Relaxed structures: PtNi3CuAl3

In PtNi3CuAl3, every Ni atom was replaced by Co, Rh, Pd or Ag. Each began in the structure of PtNi3CuAl3, and the atoms and the lattice relaxed within its symmetry.

PtAg3CuAl3 (P4mm), held on the lattice of PtNi3CuAl3, relaxed in PBE (VASP):
{"group": "P4mm", "cell": {"a": 2.914, "c": 11.813}, "sites": [["Ag", "1b", 0.5, 0.5, 0.2469], ["Ag", "1b", 0.5, 0.5, 0.5019], ["Ag", "1b", 0.5, 0.5, 0.7547], ["Al", "1a", 0, 0, 0.1127], ["Al", "1a", 0, 0, 0.3729], ["Al", "1a", 0, 0, 0.6333], ["Cu", "1a", 0, 0, 0.8752], ["Pt", "1b", 0.5, 0.5, 0.0024]]}
